Relaxed structures: Ga7Te10

In Ga7Te10, one Te atom in 20 (site 2 of 5) was replaced by Cl or Sb. All runs used one cell of 34 atoms, in which the atoms and the lattice relaxed.

Cl substituting for Te (site 2 of 5) in Ga7Te10 (R32), 1 in 20, relaxed in PBE (GPAW):
{"group": "C2", "cell": {"a": 14.833, "b": 14.715, "c": 10.437, "beta": 90.51}, "sites": [["Cl", "2a", 0, 0.2152, 0], ["Ga", "4c", 0.0444, 0.7867, 0.3418], ["Ga", "4c", 0.0461, 0.3072, 0.8198], ["Ga", "4c", 0.0701, 0.4989, 0.4312], ["Ga", "4c", 0.1329, 0.9771, 0.579], ["Ga", "4c", 0.2123, 0.3664, 0.1108], ["Ga", "4c", 0.2326, 0.6512, 0.1559], ["Ga", "4c", 0.2459, 0.4115, 0.7432], ["Te", "2b", 0, 0.0805, 0.5], ["Te", "4c", 0.0624, 0.6208, 0.2363], ["Te", "4c", 0.0892, 0.9077, 0.1736], ["Te", "4c", 0.105, 0.3366, 0.3175], ["Te", "4c", 0.1223, 0.4564, 0.9248], ["Te", "4c", 0.128, 0.7948, 0.5726], ["Te", "4c", 0.1659, 0.9983, 0.8333], ["Te", "4c", 0.1802, 0.2482, 0.6636], ["Te", "4c", 0.2211, 0.7026, 0.9165], ["Te", "4c", 0.2253, 0.538, 0.5595]]}

Sb substituting for Te (site 2 of 5) in Ga7Te10 (R32), 1 in 20, relaxed in PBE (GPAW):
{"group": "C2", "cell": {"a": 14.735, "b": 14.914, "c": 10.559, "beta": 90.12}, "sites": [["Ga", "4c", 0.0415, 0.6935, 0.1716], ["Ga", "4c", 0.048, 0.2141, 0.6555], ["Ga", "4c", 0.0703, 0.4917, 0.5688], ["Ga", "4c", 0.1324, 0.0278, 0.4217], ["Ga", "4c", 0.2005, 0.6226, 0.8904], ["Ga", "4c", 0.2412, 0.5898, 0.2625], ["Ga", "4c", 0.2473, 0.3497, 0.8294], ["Sb", "2a", 0, 0.8187, 0], ["Te", "2b", 0, 0.9255, 0.5], ["Te", "4c", 0.0706, 0.3743, 0.7664], ["Te", "4c", 0.0944, 0.0965, 0.8251], ["Te", "4c", 0.0997, 0.6523, 0.6798], ["Te", "4c", 0.118, 0.5391, 0.0854], ["Te", "4c", 0.1271, 0.2076, 0.4253], ["Te", "4c", 0.1618, 0.0094, 0.1705], ["Te", "4c", 0.1683, 0.7472, 0.3432], ["Te", "4c", 0.2099, 0.8004, 0.9342], ["Te", "4c", 0.2273, 0.4619, 0.4428]]}
